Relaxed structures: SnGeSb4Te8

One point defect at a time was put into SnGeSb4Te8: Sb vacancy (site 2 of 2); Te-on-Sb antisite (site 2 of 2); Sb-on-Te antisite (site 1 of 4). The perfect cell has 42 atoms. Its lattice was held, and the atoms relaxed.

SnGeSb4Te8 (C2/m), relaxed in rVV10:
{"group": "C2/m", "cell": {"a": 7.62, "b": 4.399, "c": 27.936, "beta": 95.22}, "sites": [["Ge", "2d", 0, 0.5, 0.5], ["Sb", "4i", 0.2122, 0, 0.6348], ["Sb", "4i", 0.2149, 0.5, 0.1429], ["Sn", "2a", 0, 0, 0], ["Te", "4i", 0.0652, 0.5, 0.6962], ["Te", "4i", 0.0677, 0, 0.204], ["Te", "4i", 0.1434, 0.5, 0.9301], ["Te", "4i", 0.1461, 0, 0.4385]]}

A neutral Sb vacancy (site 2 of 2) in SnGeSb4Te8 (C2/m), 42-atom cell, relaxed in rVV10:
41
Lattice="-6.5987 -3.8098 0 6.5987 -3.8098 0 2.1996 1.2699 27.82" pbc="T T T"
Te -0.001 -5.077 1.898
Te -2.197 -1.268 1.917
Te 2.202 -1.272 1.898
Sb -4.389 -2.534 3.981
Sb 0.001 -2.533 3.979
Sb 4.406 -2.543 3.979
Te -2.198 -3.804 5.697
Te 2.206 -3.811 5.697
Te -0.005 -0.003 5.698
Te -0.008 -5.094 8.417
Te -2.189 -1.264 8.421
Te 2.183 -1.27 8.417
Sb -4.433 -2.559 10.202
Sb 4.422 -2.56 10.186
Sb -0.006 -2.51 10.186
Te -2.214 -3.803 12.134
Te 2.198 -3.826 12.134
Te -0.004 -0.002 12.082
Ge 0.005 -4.991 14.117
Ge -2.299 -1.327 14.093
Ge 2.279 -1.309 14.117
Te -4.44 -2.564 15.598
Te 4.416 -2.551 15.6
Te -0.001 -2.519 15.6
Sb -2.194 -3.814 17.936
Sb 2.199 -3.803 17.936
Te 0.002 -5.158 19.362
Te -2.163 -1.249 19.405
Te 2.132 -1.229 19.362
Te -4.386 -2.532 22.044
Te 0.007 -2.537 22.048
Te 4.406 -2.535 22.048
Sb 0.002 0.001 23.724
Sb -2.195 -3.805 23.761
Sb 2.207 -3.808 23.761
Te -2.198 -1.269 25.842
Te 0.004 -5.062 25.852
Te 2.217 -1.275 25.852
Sn -4.395 -2.538 27.77
Sn 0.01 -2.532 27.775
Sn 4.411 -2.536 27.775

A neutral Te-on-Sb antisite (site 2 of 2) in SnGeSb4Te8 (C2/m), 42-atom cell, relaxed in rVV10:
42
Lattice="-6.5987 -3.8098 0 6.5987 -3.8098 0 2.1996 1.2699 27.82" pbc="T T T"
Te 0.015 -5.07 1.931
Te -2.192 -1.266 1.933
Te 2.215 -1.261 1.931
Sb -4.399 -2.54 3.957
Sb -0.005 -2.542 3.971
Sb 4.395 -2.543 3.971
Te -2.183 -3.8 5.669
Te 2.216 -3.801 5.669
Te 0.016 0.009 5.669
Te 0.033 -5.067 8.46
Te -2.163 -1.249 8.451
Te 2.227 -1.247 8.46
Sb -4.419 -2.551 10.181
Sb -0.026 -2.568 10.158
Sb 4.362 -2.548 10.158
Te -2.142 -3.794 12.216
Te 2.243 -3.768 12.216
Te 0.083 0.048 12.209
Ge -0.047 -5.124 13.892
Ge 2.138 -1.289 13.892
Ge -2.215 -1.279 13.968
Te -4.278 -2.47 15.597
Te 0.037 -2.477 15.662
Te 4.472 -2.539 15.662
Te 0.011 0.006 17.621
Sb 2.196 -3.868 17.704
Sb -2.252 -3.783 17.704
Te -0.014 -5.099 19.368
Te 2.176 -1.273 19.368
Te -2.383 -1.376 19.518
Te -0.007 -2.554 22.113
Te -4.415 -2.549 22.111
Te 4.383 -2.539 22.113
Sb -2.213 -3.821 23.817
Sb 2.183 -3.816 23.817
Sb -0.007 -0.004 23.836
Te -0.001 -5.087 25.845
Te 2.192 -1.267 25.845
Te -2.214 -1.278 25.873
Sn -4.397 -2.539 27.799
Sn -0.012 -2.542 27.807
Sn 4.391 -2.549 27.807

A neutral Sb-on-Te antisite (site 1 of 4) in SnGeSb4Te8 (C2/m), 42-atom cell, relaxed in rVV10:
42
Lattice="-6.5987 -3.8098 0 6.5987 -3.8098 0 2.1996 1.2699 27.82" pbc="T T T"
Sn 0 -7.618 -0.002
Sn -2.199 -3.811 -0.002
Sn 2.206 -3.806 -0.002
Te 0.006 -5.077 1.968
Te -2.196 -1.271 1.962
Te 2.201 -1.266 1.962
Sb 2.199 -6.346 4.003
Sb 0.003 -2.542 4.003
Sb 4.404 -2.537 3.995
Te -2.186 -3.816 5.713
Te 2.205 -3.807 5.711
Te 6.601 -3.795 5.713
Sb -0.002 -5.081 8.339
Te -2.202 -1.278 8.436
Te 2.192 -1.268 8.436
Sb 2.114 -6.32 10.069
Sb -0.017 -2.628 10.069
Sb 4.469 -2.5 10.053
Te -2.169 -3.825 12.245
Te 6.6 -3.776 12.245
Te 2.172 -3.826 12.253
Ge -0.002 -5.081 13.801
Ge 4.38 -5.086 13.885
Ge 2.184 -1.283 13.885
Te -4.38 -2.543 15.684
Te 0.007 -2.521 15.684
Te 4.382 -2.55 15.688
Sb -2.205 -3.811 17.667
Sb 2.201 -3.809 17.652
Sb -0.004 -0.004 17.667
Te 0.001 -5.079 19.418
Te -2.193 -1.267 19.397
Te 2.205 -1.266 19.397
Te 2.199 -6.345 22.116
Te 0.004 -2.542 22.116
Te 4.393 -2.543 22.121
Sb -2.201 -3.808 23.819
Sb 2.204 -3.807 23.815
Sb 0.001 -0.002 23.819
Te 0.001 -5.079 25.901
Te -2.19 -1.271 25.895
Te 2.204 -1.262 25.895
